Fe2Pb2O7 (Ima2)

The starting structure is that of Sb2Pb2O7 (Ima2), with Sb replaced by Fe.

Method
VASP relaxed the atoms and the lattice in PBE+U, with PBE PAW potentials (O, Fe_pv, Pb_d), a 520 eV cutoff, Gaussian smearing of 0.05 eV, U = 5.3 eV on Fe d and 4×4×4 k-points along the computed cell's own vectors. r2SCAN was run once at that geometry, with no U, from the same starting spins. The spins are collinear and spin–orbit coupling is left out, so no moment has an orbital part. An atom's moment is the part within a sphere round it, so the atoms' moments needn't add up to the cell's. In a test, such moments on V to Ni lay typically 0.2 to 0.4 μB from measured ordered moments. In a test, a search of spin orders like the one below ended with antiparallel spins for three in four known antiferromagnets, and with parallel ones for seven in eight ferromagnets.

Computing times, on virtual CPUs of a shared Intel Xeon server
Method | k-points | Work | Runs | Total CPU time
PBE+U (VASP) | 4×4×4 | 1 cell of 22 atoms, relaxed | 10 | 4.8 h
r2SCAN (VASP) | 4×4×4 | 1 cell of 22 atoms, fixed geometry | 1 | 70 min
A total includes any relaxation, mostly from another method's geometry, and further runs for band edges, spin states, other properties or references, whose cells and meshes can differ.

A machine-learned potential finds that the relaxed structure, once disturbed, distorts and gains about 24 meV per atom or more. In a metal, r2SCAN tends to overstate moments. The PBE+U formation energy is against the pure elements, each relaxed by the same method but with no U on Fe. It includes the fitted corrections of Wang et al. (2021) that the Materials Project uses: −0.687 eV for each O and −2.256 eV for each Fe. In a test on known compounds, such values lay typically 0.05 eV per atom from measured enthalpies, and over 0.18 in one case of ten. It doesn't show whether the crystal is stable against other compounds.

Structure
The crystal is orthorhombic (Ima2). Its 22-atom cell in POSCAR format:
Fe2Pb2O7
1.0
-5.2759 3.8587 3.46
5.2759 -3.8587 3.46
5.2759 3.8587 -3.46
O Fe Pb
14 4 4
Direct
0.9327 0.3628 0.3333
0.0295 0.5994 0.6667
0.9327 0.0994 0.0698
0.0295 0.8628 0.9302
0.5024 0.366 0.3605
0.0054 0.1419 0.6395
0.5024 0.6419 0.6364
0.0054 0.866 0.3636
0.4624 0.9366 0.3119
0.6247 0.1506 0.6881
0.4624 0.6506 0.0259
0.6247 0.4366 0.9741
0.0818 0.5115 0.0702
0.4413 0.0115 0.9298
0.7573 0.2632 0.9941
0.2692 0.7632 0.0059
0.7535 0.2535 0.5
0.7535 0.7535 0
0.8212 0.752 0.5692
0.1828 0.252 0.4308
0.276 0.776 0.5
0.276 0.276 0

Spin moments in μB, in the same order of atoms:
PBE+U: 0.02 0.02 0.02 0.02 0.03 0.03 0.03 0.03 0.05 0.05 0.05 0.05 −0.06 −0.06 −3.96 −3.96 4.25 4.25 −0.02 −0.02 0.00 0.00
r2SCAN: 0.03 0.03 0.03 0.03 0.06 0.06 0.06 0.06 0.04 0.04 0.04 0.04 −0.13 −0.13 −3.47 −3.47 4.00 4.00 0.00 0.00 0.00 0.00

Results
Net spin moment of the 22-atom cell: PBE+U gives 0.90 μB, r2SCAN gives 1.36 μB
Formation energy: PBE+U gives −1.352 eV/atom
Volume: PBE+U gives 12.81 Å³ per atom

In PBE+U the state given has antiparallel spins that don't cancel, and no gap or one of under 0.1 eV. Its spins started with sizes of 5 μB on Fe. The crystal was first relaxed from a start with parallel spins, and two other patterns of signs were then tried at that geometry. The lower lay 44 meV per atom of Fe below the first state, so it was relaxed in its turn and is the one given. The first had parallel spins, with a net moment of 18.06 μB for this cell. An order that wasn't tried may lie lower. The relaxation kept the symmetry of the atoms and their starting spins. Any distortions of under 0.02 Å were then averaged out.